Relaxed structures: GaP

In strained GaP, one P atom in 16 was replaced by Ge, As or Se. All runs used one cell of 32 atoms, in which the atoms and the lattice normal to the strained plane relaxed.

GaP (I-4m2), under +2.4% of biaxial strain in the (001) plane, relaxed in PBE (VASP):
{"group": "I-4m2", "cell": {"a": 3.985, "c": 5.395}, "sites": [["Ga", "2a", 0, 0, 0], ["P", "2c", 0, 0.5, 0.25]]}

GaP (I-4m2), under +2.4% of biaxial strain in the (001) plane, relaxed in LDA (GPAW):
{"group": "I-4m2", "cell": {"a": 3.985, "c": 5.238}, "sites": [["Ga", "2a", 0, 0, 0], ["P", "2c", 0, 0.5, 0.25]]}

Ge substituting for P in GaP (I-4m2), under +2.4% of biaxial strain in the (001) plane, 1 in 16, relaxed in PBE (VASP):
{"group": "I-42m", "cell": {"a": 11.272, "c": 10.845}, "sites": [["Ga", "8i", 0.1241, 0.1241, 0.3747], ["Ga", "8i", 0.1272, 0.1272, 0.8737], ["Ga", "16j", 0.1243, 0.3747, 0.1244], ["Ge", "2a", 0, 0, 0], ["P", "2b", 0, 0, 0.5], ["P", "4c", 0, 0.5, 0], ["P", "8i", 0.2486, 0.2486, 0.4995], ["P", "16j", 0.0004, 0.2511, 0.749]]}

As substituting for P in GaP (I-4m2), under +2.4% of biaxial strain in the (001) plane, 1 in 16, relaxed in PBE (VASP):
{"group": "I-42m", "cell": {"a": 11.272, "c": 10.847}, "sites": [["As", "2a", 0, 0, 0], ["Ga", "8i", 0.1245, 0.1245, 0.3751], ["Ga", "8i", 0.1285, 0.1285, 0.8716], ["Ga", "16j", 0.1245, 0.3752, 0.1245], ["P", "2b", 0, 0, 0.5], ["P", "4c", 0, 0.5, 0], ["P", "8i", 0.249, 0.249, 0.5], ["P", "16j", 0.0001, 0.2509, 0.749]]}

Se substituting for P in GaP (I-4m2), under +2.4% of biaxial strain in the (001) plane, 1 in 16, relaxed in PBE (VASP):
{"group": "I-42m", "cell": {"a": 11.272, "c": 10.867}, "sites": [["Ga", "8i", 0.1241, 0.1241, 0.3753], ["Ga", "8i", 0.1339, 0.1339, 0.8667], ["Ga", "16j", 0.1243, 0.3756, 0.6243], ["P", "2b", 0, 0, 0.5], ["P", "4c", 0, 0.5, 0], ["P", "8i", 0.2482, 0.2482, 0.5012], ["P", "16j", 0.0009, 0.2511, 0.251], ["Se", "2a", 0, 0, 0]]}

Se substituting for P in GaP (I-4m2), under +2.4% of biaxial strain in the (001) plane, 1 in 16, relaxed in LDA (GPAW):
{"group": "I-42m", "cell": {"a": 11.272, "c": 10.48}, "sites": [["Ga", "8i", 0.124, 0.124, 0.3751], ["Ga", "8i", 0.1333, 0.1333, 0.8679], ["Ga", "16j", 0.1242, 0.3753, 0.6245], ["P", "2b", 0, 0, 0.5], ["P", "4c", 0, 0.5, 0], ["P", "8i", 0.248, 0.248, 0.5016], ["P", "16j", 0.001, 0.2508, 0.2505], ["Se", "2a", 0, 0, 0]]}
